Relaxed structures: Na2Cu2ZrTe4

In Na2Cu2ZrTe4, every Zr atom was replaced by Ti, Sn or Hf. Each began in the structure of Na2Cu2ZrTe4, and the atoms and the lattice relaxed within its symmetry.

Na2Cu2ZrTe4 (C2/m), relaxed in BEEF-vdW (VASP):
{"group": "C2/m", "cell": {"a": 15.425, "b": 4.151, "c": 8.072, "beta": 112.96}, "sites": [["Cu", "4i", 0.1886, 0.5, 0.9934], ["Na", "4i", 0.1336, 0, 0.5627], ["Te", "4i", 0.0123, 0.5, 0.7507], ["Te", "4i", 0.2063, 0, 0.2109], ["Zr", "2a", 0, 0, 0]]}

Na2Cu2ZrTe4 (C2/m), relaxed in r2SCAN+D3(BJ)-ATM (our DFT code):
{"group": "C2/m", "cell": {"a": 15.205, "b": 4.093, "c": 7.932, "beta": 113.15}, "sites": [["Cu", "4i", 0.1899, 0.5, 0.9943], ["Na", "4i", 0.1328, 0, 0.5639], ["Te", "4i", 0.0135, 0.5, 0.75], ["Te", "4i", 0.2074, 0, 0.2105], ["Zr", "2a", 0, 0, 0]]}

Na2Cu2TiTe4 (C2/m), relaxed in PBEsol (our DFT code):
{"group": "C2/m", "cell": {"a": 14.934, "b": 3.949, "c": 7.838, "beta": 111.95}, "sites": [["Cu", "4i", 0.1882, 0.5, 0.9846], ["Na", "4i", 0.1326, 0, 0.5764], ["Te", "4i", 0.0114, 0.5, 0.7572], ["Te", "4i", 0.1988, 0, 0.2047], ["Ti", "2a", 0, 0, 0]]}

Na2Cu2TiTe4 (C2/m), relaxed in BEEF-vdW (VASP):
{"group": "C2/m", "cell": {"a": 15.365, "b": 4.065, "c": 7.958, "beta": 113.07}, "sites": [["Cu", "4i", 0.1902, 0.5, 0.9871], ["Na", "4i", 0.1326, 0, 0.5729], ["Te", "4i", 0.0105, 0.5, 0.758], ["Te", "4i", 0.1999, 0, 0.208], ["Ti", "2a", 0, 0, 0]]}

Na2Cu2TiTe4 (C2/m), relaxed in HSE06 (our DFT code):
{"group": "C2/m", "cell": {"a": 15.265, "b": 4.045, "c": 7.852, "beta": 112.75}, "sites": [["Cu", "4i", 0.19, 0.5, 0.9851], ["Na", "4i", 0.1371, 0, 0.5747], ["Te", "4i", 0.0107, 0.5, 0.7601], ["Te", "4i", 0.1975, 0, 0.2028], ["Ti", "2a", 0, 0, 0]]}

Na2Cu2SnTe4 (C2/m), relaxed in PBEsol (our DFT code):
{"group": "C2/m", "cell": {"a": 15.871, "b": 4.09, "c": 7.976, "beta": 115.37}, "sites": [["Cu", "4i", 0.2004, 0.5, 0.995], ["Na", "4i", 0.1294, 0, 0.5567], ["Sn", "2a", 0, 0, 0], ["Te", "4i", 0.0225, 0.5, 0.7508], ["Te", "4i", 0.2075, 0, 0.2048]]}

Na2Cu2SnTe4 (C2/m), relaxed in BEEF-vdW (VASP):
{"group": "C2/m", "cell": {"a": 16.318, "b": 4.189, "c": 8.185, "beta": 115.97}, "sites": [["Cu", "4i", 0.2007, 0.5, 0.9968], ["Na", "4i", 0.1288, 0, 0.553], ["Sn", "2a", 0, 0, 0], ["Te", "4i", 0.0201, 0.5, 0.749], ["Te", "4i", 0.2102, 0, 0.2085]]}

Na2Cu2SnTe4 (C2/m), relaxed in HSE06 (our DFT code):
{"group": "C2/m", "cell": {"a": 15.946, "b": 4.148, "c": 8.097, "beta": 115.64}, "sites": [["Cu", "4i", 0.1994, 0.5, 0.9936], ["Na", "4i", 0.1337, 0, 0.5535], ["Sn", "2a", 0, 0, 0], ["Te", "4i", 0.0184, 0.5, 0.7539], ["Te", "4i", 0.2061, 0, 0.202]]}

Na2Cu2HfTe4 (C2/m), relaxed in PBEsol (our DFT code):
{"group": "C2/m", "cell": {"a": 15.08, "b": 4.044, "c": 7.898, "beta": 112.24}, "sites": [["Cu", "4i", 0.1894, 0.5, 0.9918], ["Hf", "2a", 0, 0, 0], ["Na", "4i", 0.1338, 0, 0.5706], ["Te", "4i", 0.0141, 0.5, 0.752], ["Te", "4i", 0.204, 0, 0.2075]]}

Na2Cu2HfTe4 (C2/m), relaxed in BEEF-vdW (VASP):
{"group": "C2/m", "cell": {"a": 15.481, "b": 4.151, "c": 8.038, "beta": 113.42}, "sites": [["Cu", "4i", 0.1908, 0.5, 0.9922], ["Hf", "2a", 0, 0, 0], ["Na", "4i", 0.1346, 0, 0.5717], ["Te", "4i", 0.0115, 0.5, 0.7526], ["Te", "4i", 0.2042, 0, 0.2101]]}

Na2Cu2HfTe4 (C2/m), relaxed in r2SCAN+D3(BJ)-ATM (our DFT code):
{"group": "C2/m", "cell": {"a": 15.228, "b": 4.092, "c": 7.912, "beta": 113.51}, "sites": [["Cu", "4i", 0.1921, 0.5, 0.9942], ["Hf", "2a", 0, 0, 0], ["Na", "4i", 0.134, 0, 0.5658], ["Te", "4i", 0.0133, 0.5, 0.7525], ["Te", "4i", 0.2058, 0, 0.21]]}

Na2Cu2HfTe4 (C2/m), relaxed in HSE06 (our DFT code):
{"group": "C2/m", "cell": {"a": 15.357, "b": 4.155, "c": 7.984, "beta": 113.27}, "sites": [["Cu", "4i", 0.1897, 0.5, 0.9919], ["Hf", "2a", 0, 0, 0], ["Na", "4i", 0.1389, 0, 0.5668], ["Te", "4i", 0.0114, 0.5, 0.7541], ["Te", "4i", 0.2039, 0, 0.2054]]}
